Relaxed structures: OsSi

In OsSi, every Si atom was replaced by Ge or Sn. Each began in the structure of OsSi, and the atoms and the lattice relaxed within its symmetry.

OsSi (P213), relaxed in WC (GPAW):
{"group": "P2_13", "cell": {"a": 4.756}, "sites": [["Os", "4a", 0.1249, 0.1249, 0.1249], ["Si", "4a", 0.0862, 0.5862, 0.9138]]}

OsSi (P213), relaxed in LDA (SIESTA):
{"group": "P2_13", "cell": {"a": 4.729}, "sites": [["Os", "4a", 0.1246, 0.1246, 0.1246], ["Si", "4a", 0.0865, 0.5865, 0.9135]]}

OsGe (P213), relaxed in WC (GPAW):
{"group": "P2_13", "cell": {"a": 4.893}, "sites": [["Ge", "4a", 0.0852, 0.5852, 0.9148], ["Os", "4a", 0.1269, 0.1269, 0.1269]]}

OsGe (P213), relaxed in LDA (SIESTA):
{"group": "P2_13", "cell": {"a": 4.871}, "sites": [["Ge", "4a", 0.0856, 0.5856, 0.9144], ["Os", "4a", 0.1262, 0.1262, 0.1262]]}

OsSn (P213), relaxed in r2SCAN (VASP):
{"group": "P2_13", "cell": {"a": 5.187}, "sites": [["Os", "4a", 0.1117, 0.1117, 0.1117], ["Sn", "4a", 0.0889, 0.5889, 0.9111]]}

OsSn (P213), relaxed in PBEsol (Quantum ESPRESSO):
{"group": "P2_13", "cell": {"a": 5.159}, "sites": [["Os", "4a", 0.1106, 0.1106, 0.1106], ["Sn", "4a", 0.0896, 0.5896, 0.9104]]}

OsSn (P213), relaxed in WC (GPAW):
{"group": "P2_13", "cell": {"a": 5.165}, "sites": [["Os", "4a", 0.1108, 0.1108, 0.1108], ["Sn", "4a", 0.0893, 0.5893, 0.9107]]}

OsGe (P213), held on the lattice of OsSi, relaxed in r2SCAN (VASP):
{"group": "P2_13", "cell": {"a": 4.764}, "sites": [["Ge", "4a", 0.0884, 0.5884, 0.9116], ["Os", "4a", 0.1191, 0.1191, 0.1191]]}

OsGe (P213), held on the lattice of OsSi, relaxed in WC (GPAW):
{"group": "P2_13", "cell": {"a": 4.756}, "sites": [["Ge", "4a", 0.0889, 0.5889, 0.9111], ["Os", "4a", 0.1177, 0.1177, 0.1177]]}
